Relaxed structures: KScSSe

In KScSSe, every K atom was replaced by Rb or Cs. Each began in the structure of KScSSe, and the atoms and the lattice relaxed within its symmetry.

KScSSe (R3m), relaxed in HSE06 (VASP):
{"group": "R3m", "cell": {"a": 3.907, "c": 22.302}, "sites": [["K", "3a", 0, 0, 0.001], ["S", "3a", 0, 0, 0.7676], ["Sc", "3a", 0, 0, 0.495], ["Se", "3a", 0, 0, 0.2299]]}

KScSSe (R3m), relaxed in SCAN+rVV10 (VASP):
{"group": "R3m", "cell": {"a": 3.895, "c": 22.097}, "sites": [["K", "3a", 0, 0, 0.0011], ["S", "3a", 0, 0, 0.7667], ["Sc", "3a", 0, 0, 0.4951], ["Se", "3a", 0, 0, 0.2307]]}

KScSSe (R3m), relaxed in MS2 (GPAW):
{"group": "R3m", "cell": {"a": 3.904, "c": 22.219}, "sites": [["K", "3a", 0, 0, 0.0012], ["S", "3a", 0, 0, 0.7671], ["Sc", "3a", 0, 0, 0.495], ["Se", "3a", 0, 0, 0.2303]]}

KScSSe (R3m), relaxed in LDA (SIESTA):
{"group": "R3m", "cell": {"a": 3.822, "c": 21.719}, "sites": [["K", "3a", 0, 0, 0.0012], ["S", "3a", 0, 0, 0.7663], ["Sc", "3a", 0, 0, 0.4947], ["Se", "3a", 0, 0, 0.2313]]}

RbScSSe (R3m), relaxed in PBEsol (VASP):
{"group": "R3m", "cell": {"a": 3.889, "c": 22.962}, "sites": [["Rb", "3a", 0, 0, 0.001], ["S", "3a", 0, 0, 0.77], ["Sc", "3a", 0, 0, 0.495], ["Se", "3a", 0, 0, 0.2276]]}

RbScSSe (R3m), relaxed in r2SCAN (VASP):
{"group": "R3m", "cell": {"a": 3.937, "c": 23.235}, "sites": [["Rb", "3a", 0, 0, 0.0009], ["S", "3a", 0, 0, 0.7703], ["Sc", "3a", 0, 0, 0.4952], ["Se", "3a", 0, 0, 0.2271]]}

RbScSSe (R3m), relaxed in SCAN+rVV10 (VASP):
{"group": "R3m", "cell": {"a": 3.917, "c": 23.106}, "sites": [["Rb", "3a", 0, 0, 0.999], ["S", "3a", 0, 0, 0.2301], ["Sc", "3a", 0, 0, 0.5048], ["Se", "3a", 0, 0, 0.7726]]}

RbScSSe (R3m), relaxed in MS2 (GPAW):
{"group": "R3m", "cell": {"a": 3.933, "c": 23.211}, "sites": [["Rb", "3a", 0, 0, 0.999], ["S", "3a", 0, 0, 0.2296], ["Sc", "3a", 0, 0, 0.5049], ["Se", "3a", 0, 0, 0.773]]}

CsScSSe (R3m), relaxed in PBEsol (VASP):
{"group": "R3m", "cell": {"a": 3.912, "c": 24.005}, "sites": [["Cs", "3a", 0, 0, 0.0008], ["S", "3a", 0, 0, 0.7731], ["Sc", "3a", 0, 0, 0.4952], ["Se", "3a", 0, 0, 0.2245]]}

CsScSSe (R3m), relaxed in r2SCAN (VASP):
{"group": "R3m", "cell": {"a": 3.964, "c": 24.395}, "sites": [["Cs", "3a", 0, 0, 0.9993], ["S", "3a", 0, 0, 0.2263], ["Sc", "3a", 0, 0, 0.5046], ["Se", "3a", 0, 0, 0.7763]]}

CsScSSe (R3m), relaxed in SCAN+rVV10 (VASP):
{"group": "R3m", "cell": {"a": 3.939, "c": 24.305}, "sites": [["Cs", "3a", 0, 0, 0.0008], ["S", "3a", 0, 0, 0.7733], ["Sc", "3a", 0, 0, 0.4954], ["Se", "3a", 0, 0, 0.224]]}

CsScSSe (R3m), relaxed in MS2 (GPAW):
{"group": "R3m", "cell": {"a": 3.959, "c": 24.316}, "sites": [["Cs", "3a", 0, 0, 0.9993], ["S", "3a", 0, 0, 0.2264], ["Sc", "3a", 0, 0, 0.5047], ["Se", "3a", 0, 0, 0.7761]]}

CsScSSe (R3m), relaxed in LDA (SIESTA):
{"group": "R3m", "cell": {"a": 3.865, "c": 23.733}, "sites": [["Cs", "3a", 0, 0, 0.9991], ["S", "3a", 0, 0, 0.2274], ["Sc", "3a", 0, 0, 0.5049], ["Se", "3a", 0, 0, 0.7751]]}

RbScSSe (R3m), held on the lattice of KScSSe, relaxed in HSE06 (VASP):
{"group": "R3m", "cell": {"a": 3.907, "c": 22.302}, "sites": [["Rb", "3a", 0, 0, 0.0009], ["S", "3a", 0, 0, 0.7693], ["Sc", "3a", 0, 0, 0.4951], ["Se", "3a", 0, 0, 0.2282]]}

RbScSSe (R3m), held on the lattice of KScSSe, relaxed in PBEsol (VASP):
{"group": "R3m", "cell": {"a": 3.864, "c": 22.076}, "sites": [["Rb", "3a", 0, 0, 0.001], ["S", "3a", 0, 0, 0.7688], ["Sc", "3a", 0, 0, 0.4949], ["Se", "3a", 0, 0, 0.2288]]}

RbScSSe (R3m), held on the lattice of KScSSe, relaxed in r2SCAN (VASP):
{"group": "R3m", "cell": {"a": 3.912, "c": 22.246}, "sites": [["Rb", "3a", 0, 0, 0.9991], ["S", "3a", 0, 0, 0.231], ["Sc", "3a", 0, 0, 0.5049], ["Se", "3a", 0, 0, 0.7716]]}

RbScSSe (R3m), held on the lattice of KScSSe, relaxed in SCAN+rVV10 (VASP):
{"group": "R3m", "cell": {"a": 3.895, "c": 22.099}, "sites": [["Rb", "3a", 0, 0, 0.0009], ["S", "3a", 0, 0, 0.7687], ["Sc", "3a", 0, 0, 0.4952], ["Se", "3a", 0, 0, 0.2287]]}

RbScSSe (R3m), held on the lattice of KScSSe, relaxed in MS2 (GPAW):
{"group": "R3m", "cell": {"a": 3.904, "c": 22.219}, "sites": [["Rb", "3a", 0, 0, 0.0009], ["S", "3a", 0, 0, 0.769], ["Sc", "3a", 0, 0, 0.4951], ["Se", "3a", 0, 0, 0.2285]]}
